Crystal record: ZrAl2Si (Cmcm)

The starting structure is a calculated one from the Alexandria database (agm002248391).

Method
The geometry is from r2SCAN (our DFT code, 500 eV cutoff) under symmetry constraints. Values from the hybrid HSE06 (our DFT code) and PBEsol (our DFT code) follow a separate relaxation.

Computing times, on virtual CPUs of a shared AMD EPYC server
Method | k-points | One run
r2SCAN (our DFT code) | 10×10×5 | 54 s on 1 CPU
PBEsol (our DFT code) | 10×10×5 | 42 s on 1 CPU
SCAN+rVV10 (VASP) | 10×10×5 | not given
SCAN (VASP) | 10×10×5 | not given
HSE06 (our DFT code) | 8×8×4 | 84 s on 4 CPUs
One run is the wall time to compute the 8-atom cell from scratch, at fixed geometry with those k-points, plus any analysis of its bands, orbitals and charges, which differs between methods.

The resistivity is only the part that phonons cause in a perfect, ordered crystal, by the Boltzmann equation with harmonic phonons and no thermal expansion. In tests, half of 74 compounds measured 1.1 to 2 times r2SCAN's value, or 1.2 to 2.1 times PBEsol's, in part from their defects. A quarter measured more, carbides often several times as much, and a few about a third less than was computed. The mean over directions is the inverse of the mean conductivity, and is near a polycrystal's value. HSE06 tends to make a metal's bands too wide and its moments too large, so a GGA is often nearer to measurement. The density of states is a broadened average over interpolated bands, and can be 20% or more from the value at the Fermi level itself.

Structure
Orthorhombic, Cmcm (No. 63), with a = 3.796 Å, b = 9.454 Å, c = 7.420 Å
Al 8f (0, 0.634, 0.053)
Si 4c (0, 0.231, 1/4)
Zr 4c (0, 0.060, 3/4)

Stability
At 0 K, r2SCAN finds no imaginary vibration in a supercell of 256 atoms.

Properties
Property | r2SCAN | HSE06 | PBEsol
Formation energy (eV/atom) | −0.450 | −0.467 | −0.470
Volume per atom (Å³) | 16.64 | 16.65 | 16.50
Resistivity from phonons at 300 K (mean over directions), in μΩ cm | 29.4 | n/a | 29.1
Bulk modulus (GPa) | n/a | n/a | 119
Density of states at E_F (states/eV per atom) | 0.27 | 0.22 | 0.28
Shear modulus (GPa) | n/a | n/a | 74

It has no band gap in r2SCAN, and the states at the Fermi level are mainly Zr d and Al p. It has none in HSE06 either.